Relaxed structures: MoSeTe

Biaxial strain was applied to MoSeTe in the (0001) plane. Positive strain is tensile. Indices refer to the conventional cell of the ordered crystal (P-3m1). The atoms and the rest of the lattice relaxed, so that the only stress is the imposed one.

MoSeTe (P-3m1), -2.4% biaxial strain in the (0001) plane, relaxed in rev-vdW-DF2 (VASP):
{"group": "P-3m1", "cell": {"a": 3.336, "c": 13.724}, "sites": [["Mo", "2d", "1/3", "2/3", 0.2653], ["Se", "2d", "1/3", "2/3", 0.6143], ["Te", "2d", "1/3", "2/3", 0.8736]]}

MoSeTe (P-3m1), -1.2% biaxial strain in the (0001) plane, relaxed in rev-vdW-DF2 (VASP):
{"group": "P-3m1", "cell": {"a": 3.377, "c": 13.641}, "sites": [["Mo", "2d", "1/3", "2/3", 0.2653], ["Se", "2d", "1/3", "2/3", 0.6146], ["Te", "2d", "1/3", "2/3", 0.8732]]}

MoSeTe (P-3m1), +1.2% biaxial strain in the (0001) plane, relaxed in rev-vdW-DF2 (VASP):
{"group": "P-3m1", "cell": {"a": 3.459, "c": 13.48}, "sites": [["Mo", "2d", "1/3", "2/3", 0.2652], ["Se", "2d", "1/3", "2/3", 0.6153], ["Te", "2d", "1/3", "2/3", 0.8724]]}

MoSeTe (P-3m1), +2.4% biaxial strain in the (0001) plane, relaxed in rev-vdW-DF2 (VASP):
{"group": "P-3m1", "cell": {"a": 3.5, "c": 13.4}, "sites": [["Mo", "2d", "1/3", "2/3", 0.2652], ["Se", "2d", "1/3", "2/3", 0.6157], ["Te", "2d", "1/3", "2/3", 0.8722]]}

MoSeTe (P-3m1), +2.4% biaxial strain in the (0001) plane, other dimensions held, relaxed in rev-vdW-DF2 (VASP):
{"group": "P-3m1", "cell": {"a": 3.5, "c": 13.557}, "sites": [["Mo", "2d", "1/3", "2/3", 0.2652], ["Se", "2d", "1/3", "2/3", 0.6169], ["Te", "2d", "1/3", "2/3", 0.8707]]}
